Relaxed structures: WTiS2Se2

Biaxial strain was applied to WTiS2Se2 in the (0001) plane. Positive strain is tensile. Indices refer to the conventional cell of the ordered crystal (P-6m2). The atoms and the rest of the lattice relaxed, so that the only stress is the imposed one.

WTiS2Se2 (P-6m2), relaxed in LDA (GPAW):
{"group": "P-6m2", "cell": {"a": 3.259, "c": 12.016}, "sites": [["S", "2h", "1/3", "2/3", 0.3759], ["Se", "2g", 0, 0, 0.1382], ["Ti", "1b", 0, 0, 0.5], ["W", "1c", "1/3", "2/3", 0]]}

WTiS2Se2 (P-6m2), -2.4% biaxial strain in the (0001) plane, relaxed in r2SCAN+D3(BJ) (VASP):
{"group": "P-6m2", "cell": {"a": 3.236, "c": 12.601}, "sites": [["S", "2h", "1/3", "2/3", 0.3796], ["Se", "2g", 0, 0, 0.134], ["Ti", "1b", 0, 0, 0.5], ["W", "1c", "1/3", "2/3", 0]]}

WTiS2Se2 (P-6m2), -2.4% biaxial strain in the (0001) plane, relaxed in rev-vdW-DF2 (VASP):
{"group": "P-6m2", "cell": {"a": 3.234, "c": 12.582}, "sites": [["S", "2h", "1/3", "2/3", 0.3784], ["Se", "2g", 0, 0, 0.1362], ["Ti", "1b", 0, 0, 0.5], ["W", "1c", "1/3", "2/3", 0]]}

WTiS2Se2 (P-6m2), -1.2% biaxial strain in the (0001) plane, relaxed in r2SCAN+D3(BJ) (VASP):
{"group": "P-6m2", "cell": {"a": 3.276, "c": 12.523}, "sites": [["S", "2h", "1/3", "2/3", 0.3797], ["Se", "2g", 0, 0, 0.1336], ["Ti", "1b", 0, 0, 0.5], ["W", "1c", "1/3", "2/3", 0]]}

WTiS2Se2 (P-6m2), -1.2% biaxial strain in the (0001) plane, relaxed in rev-vdW-DF2 (VASP):
{"group": "P-6m2", "cell": {"a": 3.274, "c": 12.503}, "sites": [["S", "2h", "1/3", "2/3", 0.3785], ["Se", "2g", 0, 0, 0.1358], ["Ti", "1b", 0, 0, 0.5], ["W", "1c", "1/3", "2/3", 0]]}

WTiS2Se2 (P-6m2), +1.2% biaxial strain in the (0001) plane, relaxed in r2SCAN+D3(BJ) (VASP):
{"group": "P-6m2", "cell": {"a": 3.355, "c": 12.401}, "sites": [["S", "2h", "1/3", "2/3", 0.38], ["Se", "2g", 0, 0, 0.1325], ["Ti", "1b", 0, 0, 0.5], ["W", "1c", "1/3", "2/3", 0]]}

WTiS2Se2 (P-6m2), +1.2% biaxial strain in the (0001) plane, relaxed in rev-vdW-DF2 (VASP):
{"group": "P-6m2", "cell": {"a": 3.353, "c": 12.36}, "sites": [["S", "2h", "1/3", "2/3", 0.3787], ["Se", "2g", 0, 0, 0.1349], ["Ti", "1b", 0, 0, 0.5], ["W", "1c", "1/3", "2/3", 0]]}

WTiS2Se2 (P-6m2), +2.4% biaxial strain in the (0001) plane, relaxed in r2SCAN+D3(BJ) (VASP):
{"group": "P-6m2", "cell": {"a": 3.395, "c": 12.345}, "sites": [["S", "2h", "1/3", "2/3", 0.3802], ["Se", "2g", 0, 0, 0.132], ["Ti", "1b", 0, 0, 0.5], ["W", "1c", "1/3", "2/3", 0]]}

WTiS2Se2 (P-6m2), +2.4% biaxial strain in the (0001) plane, relaxed in rev-vdW-DF2 (VASP):
{"group": "P-6m2", "cell": {"a": 3.393, "c": 12.276}, "sites": [["S", "2h", "1/3", "2/3", 0.3787], ["Se", "2g", 0, 0, 0.1346], ["Ti", "1b", 0, 0, 0.5], ["W", "1c", "1/3", "2/3", 0]]}

WTiS2Se2 (P-6m2), +2.4% biaxial strain in the (0001) plane, relaxed in LDA (GPAW):
{"group": "P-6m2", "cell": {"a": 3.337, "c": 11.872}, "sites": [["S", "2h", "1/3", "2/3", 0.3762], ["Se", "2g", 0, 0, 0.1373], ["Ti", "1b", 0, 0, 0.5], ["W", "1c", "1/3", "2/3", 0]]}

WTiS2Se2 (P-6m2), +2.4% biaxial strain in the (0001) plane, other dimensions held, relaxed in r2SCAN+D3(BJ) (VASP):
{"group": "P-6m2", "cell": {"a": 3.395, "c": 12.461}, "sites": [["S", "2h", "1/3", "2/3", 0.3812], ["Se", "2g", 0, 0, 0.1309], ["Ti", "1b", 0, 0, 0.5], ["W", "1c", "1/3", "2/3", 0]]}

WTiS2Se2 (P-6m2), +2.4% biaxial strain in the (0001) plane, other dimensions held, relaxed in rev-vdW-DF2 (VASP):
{"group": "P-6m2", "cell": {"a": 3.393, "c": 12.438}, "sites": [["S", "2h", "1/3", "2/3", 0.3801], ["Se", "2g", 0, 0, 0.1329], ["Ti", "1b", 0, 0, 0.5], ["W", "1c", "1/3", "2/3", 0]]}
